Relaxed structures: COSe

Biaxial strain was applied to COSe in the (10-10) plane. Positive strain is tensile. Indices refer to the conventional cell of the ordered crystal (R3m). The atoms and the rest of the lattice relaxed, so that the only stress is the imposed one.

COSe (R3m), +1.5% biaxial strain in the (10-10) plane, relaxed in HSE06+D3 (VASP):
{"group": "Cm", "cell": {"a": 5.585, "b": 6.746, "c": 4.325, "beta": 104.82}, "sites": [["C", "2a", 0.3064, 0.5, 0.8062], ["O", "2a", 0.4959, 0.5, 0.9944], ["Se", "2a", 0.0279, 0.5, 0.5296]]}

COSe (R3m), +1.5% biaxial strain in the (10-10) plane, relaxed in rVV10 (our DFT code):
{"group": "Cm", "cell": {"a": 5.369, "b": 6.344, "c": 4.102, "beta": 102.46}, "sites": [["C", "2a", 0.3077, 0.5, 0.8074], ["O", "2a", 0.003, 0, 0.0005], ["Se", "2a", 0.0195, 0.5, 0.5223]]}

COSe (R3m), +1.5% biaxial strain in the (10-10) plane, relaxed in LDA (CP2K):
{"group": "Cm", "cell": {"a": 5.209, "b": 6.083, "c": 3.947, "beta": 101.36}, "sites": [["C", "2a", 0.3067, 0.5, 0.8065], ["O", "2a", 0.0063, 0, 0.0033], ["Se", "2a", 0.0171, 0.5, 0.5204]]}

COSe (R3m), +3% biaxial strain in the (10-10) plane, relaxed in HSE06+D3 (VASP):
{"group": "Cm", "cell": {"a": 5.609, "b": 6.846, "c": 4.314, "beta": 103.64}, "sites": [["C", "2a", 0.3061, 0.5, 0.8056], ["O", "2a", 0.4936, 0.5, 0.9896], ["Se", "2a", 0.0306, 0.5, 0.535]]}

COSe (R3m), +3% biaxial strain in the (10-10) plane, relaxed in rVV10 (our DFT code):
{"group": "Cm", "cell": {"a": 5.393, "b": 6.438, "c": 4.092, "beta": 101.24}, "sites": [["C", "2a", 0.3074, 0.5, 0.8068], ["O", "2a", 0.0007, 0, 0.9953], ["Se", "2a", 0.0221, 0.5, 0.5281]]}

COSe (R3m), +3% biaxial strain in the (10-10) plane, relaxed in r2SCAN+D3(BJ) (our DFT code):
{"group": "Cm", "cell": {"a": 5.461, "b": 6.518, "c": 4.151, "beta": 101.59}, "sites": [["C", "2a", 0.3066, 0.5, 0.806], ["O", "2a", 0.4956, 0.5, 0.9912], ["Se", "2a", 0.028, 0.5, 0.533]]}

COSe (R3m), +3% biaxial strain in the (10-10) plane, relaxed in LDA (VASP):
{"group": "Cm", "cell": {"a": 5.209, "b": 6.163, "c": 3.919, "beta": 100.47}, "sites": [["C", "2a", 0.307, 0.5, 0.8065], ["O", "2a", 0.0062, 0, 0.0003], ["Se", "2a", 0.017, 0.5, 0.5234]]}

COSe (R3m), +4.5% biaxial strain in the (10-10) plane, relaxed in HSE06+D3 (VASP):
{"group": "Cm", "cell": {"a": 5.635, "b": 6.945, "c": 4.306, "beta": 102.51}, "sites": [["C", "2a", 0.3058, 0.5, 0.8049], ["O", "2a", 0.4914, 0.5, 0.9846], ["Se", "2a", 0.033, 0.5, 0.5406]]}

COSe (R3m), +4.5% biaxial strain in the (10-10) plane, relaxed in rVV10 (our DFT code):
{"group": "Cm", "cell": {"a": 5.421, "b": 6.532, "c": 4.082, "beta": 100.08}, "sites": [["C", "2a", 0.3071, 0.5, 0.8061], ["O", "2a", 0.4986, 0.5, 0.99], ["Se", "2a", 0.0245, 0.5, 0.5341]]}

COSe (R3m), +4.5% biaxial strain in the (10-10) plane, relaxed in r2SCAN+D3(BJ) (our DFT code):
{"group": "Cm", "cell": {"a": 5.49, "b": 6.613, "c": 4.148, "beta": 100.49}, "sites": [["C", "2a", 0.3063, 0.5, 0.8053], ["O", "2a", 0.4934, 0.5, 0.9864], ["Se", "2a", 0.0306, 0.5, 0.5385]]}

COSe (R3m), +4.5% biaxial strain in the (10-10) plane, relaxed in LDA (VASP):
{"group": "Cm", "cell": {"a": 5.234, "b": 6.253, "c": 3.908, "beta": 99.25}, "sites": [["C", "2a", 0.3067, 0.5, 0.8058], ["O", "2a", 0.004, 0, 0.9947], ["Se", "2a", 0.0194, 0.5, 0.5297]]}

COSe (R3m), +4.5% biaxial strain in the (10-10) plane, other dimensions held, relaxed in HSE06+D3 (VASP):
{"group": "Cm", "cell": {"a": 5.693, "b": 6.945, "c": 4.376, "beta": 103.66}, "sites": [["C", "2a", 0.3057, 0.5, 0.8052], ["O", "2a", 0.4905, 0.5, 0.9864], ["Se", "2a", 0.034, 0.5, 0.5386]]}

COSe (R3m), +4.5% biaxial strain in the (10-10) plane, other dimensions held, relaxed in rVV10 (our DFT code):
{"group": "Cm", "cell": {"a": 5.482, "b": 6.532, "c": 4.157, "beta": 101.41}, "sites": [["C", "2a", 0.307, 0.5, 0.8064], ["O", "2a", 0.4974, 0.5, 0.9923], ["Se", "2a", 0.0258, 0.5, 0.5314]]}

COSe (R3m), +4.5% biaxial strain in the (10-10) plane, other dimensions held, relaxed in r2SCAN+D3(BJ) (our DFT code):
{"group": "Cm", "cell": {"a": 5.542, "b": 6.613, "c": 4.206, "beta": 101.55}, "sites": [["C", "2a", 0.3062, 0.5, 0.8056], ["O", "2a", 0.4925, 0.5, 0.988], ["Se", "2a", 0.0315, 0.5, 0.5366]]}

COSe (R3m), +4.5% biaxial strain in the (10-10) plane, other dimensions held, relaxed in LDA (VASP):
{"group": "Cm", "cell": {"a": 5.29, "b": 6.253, "c": 3.993, "beta": 100.67}, "sites": [["C", "2a", 0.3066, 0.5, 0.8061], ["O", "2a", 0.0028, 0, 0.9973], ["Se", "2a", 0.0208, 0.5, 0.5268]]}
